TiWCoAl5 (P4/mmm)

This crystal was derived from TiTaCoAl5 (P4/mmm; itself made from TiTaAl6 by substitution) by replacing Ta by W.

Method
VASP relaxed the cell in PBE, with PBE PAW potentials (Al, Ti_sv, Co, W_sv), a 450 eV cutoff, Gaussian smearing of 0.1 eV. A copy was also relaxed with the machine-learned potential SevenNet-l3i5 and r2SCAN (VASP).

Computing times, on virtual CPUs of a shared server
Method | k-points | One run
PBE (VASP) | 9×9×4 | 74 s on 1 CPU
r2SCAN (VASP) | 9×9×4 | 2.9 min on 2 CPUs
SevenNet-l3i5 | n/a | 1 s on 1 CPU
One run is the wall time to compute the 8-atom cell from scratch, at fixed geometry with those k-points, plus any analysis of its bands, orbitals and charges, which differs between methods.

The density of states is a broadened average over interpolated bands, and can be 20% or more from the value at the Fermi level itself. The properties listed below are for a state with no moment on Co.

Structure
data_TiWCoAl5
_symmetry_space_group_name_H-M 'P4/mmm'
_symmetry_Int_Tables_number 123
_cell_length_a 3.755
_cell_length_b 3.755
_cell_length_c 8.35
_cell_angle_alpha 90
_cell_angle_beta 90
_cell_angle_gamma 90
loop_
_atom_site_label
_atom_site_fract_x
_atom_site_fract_y
_atom_site_fract_z
Al1 0.5 0.5 0
Al2 0 0.5 0.2577
Ti1 0.5 0.5 0.5
Co1 0 0 0.5
W1 0 0 0

Properties
Formation energy (eV/atom): PBE gives −0.183, SevenNet-l3i5 gives −0.236, r2SCAN gives −0.185
Volume per atom (Å³): PBE gives 14.72, SevenNet-l3i5 gives 14.64, r2SCAN gives 14.41
Bulk modulus (GPa): PBE gives 139
Density of states at E_F (states/eV per atom): PBE gives 0.71, r2SCAN gives 0.59
Shear modulus (GPa): PBE gives 69
Highest phonon at Γ (cm⁻¹): PBE gives 375, SevenNet-l3i5 gives 383

It has no band gap in PBE. The force field EAM disagrees on the shear modulus, giving 35 GPa.

Stability
At 0 K, PBE finds no imaginary vibration at the zone centre, though SevenNet-l3i5 finds almost no stiffness against one strain.